Relaxed structures: Si5C4Ge

In Si5C4Ge, every Si atom was replaced by Sn or Pb. Each began in the structure of Si5C4Ge, and the atoms and the lattice relaxed within its symmetry.

Si5C4Ge (P3m1), unstable to distortion according to a learned potential, relaxed in rev-vdW-DF2 (VASP):
{"group": "P3m1", "cell": {"a": 3.056, "c": 15.556}, "sites": [["C", "1b", "1/3", "2/3", 0.6059], ["C", "1b", "1/3", "2/3", 0.9323], ["C", "1c", "2/3", "1/3", 0.095], ["C", "1c", "2/3", "1/3", 0.7691], ["Ge", "1a", 0, 0, 0.298], ["Si", "1a", 0, 0, 0.1364], ["Si", "1b", "1/3", "2/3", 0.4831], ["Si", "1b", "1/3", "2/3", 0.8103], ["Si", "1c", "2/3", "1/3", 0.6469], ["Si", "1c", "2/3", "1/3", 0.9732]]}

Sn5C4Ge (P3m1), relaxed in rev-vdW-DF2 (VASP):
{"group": "P3m1", "cell": {"a": 3.657, "c": 15.863}, "sites": [["C", "1b", "1/3", "2/3", 0.5735], ["C", "1b", "1/3", "2/3", 0.9418], ["C", "1c", "2/3", "1/3", 0.1258], ["C", "1c", "2/3", "1/3", 0.7575], ["Ge", "1a", 0, 0, 0.3404], ["Sn", "1a", 0, 0, 0.1701], ["Sn", "1b", "1/3", "2/3", 0.4344], ["Sn", "1b", "1/3", "2/3", 0.8023], ["Sn", "1c", "2/3", "1/3", 0.6183], ["Sn", "1c", "2/3", "1/3", 0.9859]]}

Pb5C4Ge (P3m1), unstable to distortion according to a learned potential, relaxed in rev-vdW-DF2 (VASP):
{"group": "P3m1", "cell": {"a": 3.855, "c": 16.593}, "sites": [["C", "1b", "1/3", "2/3", 0.5713], ["C", "1b", "1/3", "2/3", 0.9424], ["C", "1c", "2/3", "1/3", 0.1269], ["C", "1c", "2/3", "1/3", 0.7576], ["Ge", "1a", 0, 0, 0.3421], ["Pb", "1a", 0, 0, 0.1707], ["Pb", "1b", "1/3", "2/3", 0.4336], ["Pb", "1b", "1/3", "2/3", 0.802], ["Pb", "1c", "2/3", "1/3", 0.6176], ["Pb", "1c", "2/3", "1/3", 0.9859]]}
